Relaxed structures: Ba2Sr2Cu

One point defect at a time was put into Ba2Sr2Cu: Sr-on-Ba antisite (14-fold site); Sr interstitial. The perfect cell has 30 atoms. Its lattice was held, and the atoms relaxed.

Ba2Sr2Cu (P4/mmm), relaxed in PBEsol (our DFT code):
{"group": "P4/mmm", "cell": {"a": 6.127, "c": 6.242}, "sites": [["Ba", "1a", 0, 0, 0], ["Ba", "1c", 0.5, 0.5, 0], ["Cu", "1b", 0, 0, 0.5], ["Sr", "2e", 0, 0.5, 0.5]]}

Ba2Sr2Cu (P4/mmm), relaxed in r2SCAN+SOC (our DFT code):
{"group": "P4/mmm", "cell": {"a": 6.271, "c": 6.405}, "sites": [["Ba", "1a", 0, 0, 0], ["Ba", "1c", 0.5, 0.5, 0], ["Cu", "1b", 0, 0, 0.5], ["Sr", "2e", 0, 0.5, 0.5]]}

Ba2Sr2Cu (P4/mmm), relaxed in WC (SIESTA):
{"group": "P4/mmm", "cell": {"a": 5.96, "c": 6.143}, "sites": [["Ba", "1a", 0, 0, 0], ["Ba", "1c", 0.5, 0.5, 0], ["Cu", "1b", 0, 0, 0.5], ["Sr", "2e", 0, 0.5, 0.5]]}

A neutral Sr-on-Ba antisite (14-fold site) in Ba2Sr2Cu (P4/mmm), 30-atom cell, relaxed in r2SCAN (our DFT code):
{"group": "C2/m", "cell": {"a": 17.93, "b": 12.543, "c": 14.266, "beta": 109.53}, "sites": [["Ba", "2b", 0, 0.5, 0], ["Ba", "4h", 0, 0.2489, 0.5], ["Ba", "4i", 0.1656, 0.5, 0.6662], ["Ba", "4i", 0.1665, 0, 0.6668], ["Ba", "8j", 0.1664, 0.2491, 0.1655], ["Cu", "4i", 0.082, 0, 0.836], ["Cu", "4i", 0.0837, 0.5, 0.834], ["Cu", "4i", 0.2496, 0, 0.4995], ["Sr", "2a", 0, 0, 0], ["Sr", "4f", 0.25, 0.25, 0.5], ["Sr", "4i", 0.0833, 0.5, 0.3331], ["Sr", "4i", 0.0834, 0, 0.3306], ["Sr", "4i", 0.2486, 0, 0.0003], ["Sr", "8j", 0.0827, 0.2489, 0.8348]]}

A neutral Sr-on-Ba antisite (14-fold site) in Ba2Sr2Cu (P4/mmm), 30-atom cell, relaxed in PBEsol (our DFT code):
{"group": "C2/m", "cell": {"a": 17.493, "b": 12.254, "c": 13.906, "beta": 109.39}, "sites": [["Ba", "2b", 0, 0.5, 0], ["Ba", "4h", 0, 0.2496, 0.5], ["Ba", "4i", 0.1662, 0.5, 0.6664], ["Ba", "4i", 0.1662, 0, 0.6669], ["Ba", "8j", 0.1665, 0.2494, 0.1658], ["Cu", "4i", 0.0822, 0, 0.8357], ["Cu", "4i", 0.0837, 0.5, 0.8338], ["Cu", "4i", 0.2496, 0, 0.4999], ["Sr", "2a", 0, 0, 0], ["Sr", "4f", 0.25, 0.25, 0.5], ["Sr", "4i", 0.0834, 0.5, 0.3331], ["Sr", "4i", 0.0834, 0, 0.3313], ["Sr", "4i", 0.2489, 0, 0.0003], ["Sr", "8j", 0.0828, 0.2492, 0.8344]]}

A neutral Sr-on-Ba antisite (14-fold site) in Ba2Sr2Cu (P4/mmm), 30-atom cell, relaxed in r2SCAN+SOC (our DFT code):
{"group": "C2/m", "cell": {"a": 17.928, "b": 12.541, "c": 14.263, "beta": 109.53}, "sites": [["Ba", "2b", 0, 0.5, 0], ["Ba", "4h", 0, 0.2489, 0.5], ["Ba", "4i", 0.1656, 0.5, 0.6661], ["Ba", "4i", 0.1665, 0, 0.6668], ["Ba", "8j", 0.1664, 0.249, 0.1655], ["Cu", "4i", 0.082, 0, 0.836], ["Cu", "4i", 0.0837, 0.5, 0.834], ["Cu", "4i", 0.2496, 0, 0.4995], ["Sr", "2a", 0, 0, 0], ["Sr", "4f", 0.25, 0.25, 0.5], ["Sr", "4i", 0.0833, 0.5, 0.3331], ["Sr", "4i", 0.0834, 0, 0.3307], ["Sr", "4i", 0.2486, 0, 0.0003], ["Sr", "8j", 0.0827, 0.2489, 0.8347]]}

A neutral Sr interstitial in Ba2Sr2Cu (P4/mmm), 30-atom cell, relaxed in r2SCAN (our DFT code) (doubtful: the cell, or its vacuum, may be too small for this result):
{"group": "C2/m", "cell": {"a": 17.93, "b": 12.543, "c": 14.266, "beta": 109.53}, "sites": [["Ba", "4i", 0.1361, 0.5, 0.8436], ["Ba", "4i", 0.2205, 0, 0.4931], ["Ba", "8j", 0.0762, 0.2758, 0.3242], ["Ba", "8j", 0.1637, 0.1672, 0.9181], ["Cu", "4h", 0, 0.2162, 0.5], ["Cu", "8j", 0.1778, 0.2446, 0.1427], ["Sr", "2d", 0, 0.5, 0.5], ["Sr", "4g", 0, 0.317, 0], ["Sr", "4i", 0.0443, 0, 0.6404], ["Sr", "4i", 0.1105, 0, 0.1534], ["Sr", "4i", 0.1801, 0.5, 0.1801], ["Sr", "8j", 0.1777, 0.2724, 0.649]]}

A neutral Sr interstitial in Ba2Sr2Cu (P4/mmm), 30-atom cell, relaxed in PBEsol (our DFT code) (doubtful: the cell, or its vacuum, may be too small for this result):
{"group": "C2/m", "cell": {"a": 17.493, "b": 12.254, "c": 13.906, "beta": 109.39}, "sites": [["Ba", "4i", 0.1414, 0.5, 0.849], ["Ba", "4i", 0.2169, 0, 0.491], ["Ba", "8j", 0.075, 0.2789, 0.3215], ["Ba", "8j", 0.1629, 0.1675, 0.9172], ["Cu", "4h", 0, 0.2163, 0.5], ["Cu", "8j", 0.1784, 0.2444, 0.1428], ["Sr", "2d", 0, 0.5, 0.5], ["Sr", "4g", 0, 0.32, 0], ["Sr", "4i", 0.0435, 0, 0.6418], ["Sr", "4i", 0.1091, 0, 0.1528], ["Sr", "4i", 0.1836, 0.5, 0.1834], ["Sr", "8j", 0.1775, 0.2734, 0.6473]]}

A neutral Sr interstitial in Ba2Sr2Cu (P4/mmm), 30-atom cell, relaxed in r2SCAN+SOC (our DFT code) (doubtful: the cell, or its vacuum, may be too small for this result):
{"group": "C2/m", "cell": {"a": 17.928, "b": 12.541, "c": 14.263, "beta": 109.53}, "sites": [["Ba", "4i", 0.1362, 0.5, 0.8437], ["Ba", "4i", 0.2205, 0, 0.4932], ["Ba", "8j", 0.0762, 0.2758, 0.3242], ["Ba", "8j", 0.1637, 0.1671, 0.918], ["Cu", "4h", 0, 0.2162, 0.5], ["Cu", "8j", 0.1779, 0.2446, 0.1427], ["Sr", "2d", 0, 0.5, 0.5], ["Sr", "4g", 0, 0.3169, 0], ["Sr", "4i", 0.0443, 0, 0.6404], ["Sr", "4i", 0.1105, 0, 0.1534], ["Sr", "4i", 0.1801, 0.5, 0.1801], ["Sr", "8j", 0.1777, 0.2724, 0.649]]}

A neutral Sr interstitial in Ba2Sr2Cu (P4/mmm), 30-atom cell, relaxed in WC (SIESTA) (doubtful: the cell, or its vacuum, may be too small for this result):
{"group": "C2/m", "cell": {"a": 17.118, "b": 11.92, "c": 13.655, "beta": 109.99}, "sites": [["Ba", "4i", 0.1508, 0.5, 0.8562], ["Ba", "4i", 0.2037, 0, 0.4908], ["Ba", "8j", 0.0707, 0.289, 0.3172], ["Ba", "8j", 0.1583, 0.1688, 0.913], ["Cu", "4h", 0, 0.212, 0.5], ["Cu", "8j", 0.1804, 0.2411, 0.1427], ["Sr", "2d", 0, 0.5, 0.5], ["Sr", "4g", 0, 0.3241, 0], ["Sr", "4i", 0.0463, 0, 0.6453], ["Sr", "4i", 0.1009, 0, 0.1523], ["Sr", "4i", 0.1893, 0.5, 0.1862], ["Sr", "8j", 0.1824, 0.2829, 0.6419]]}
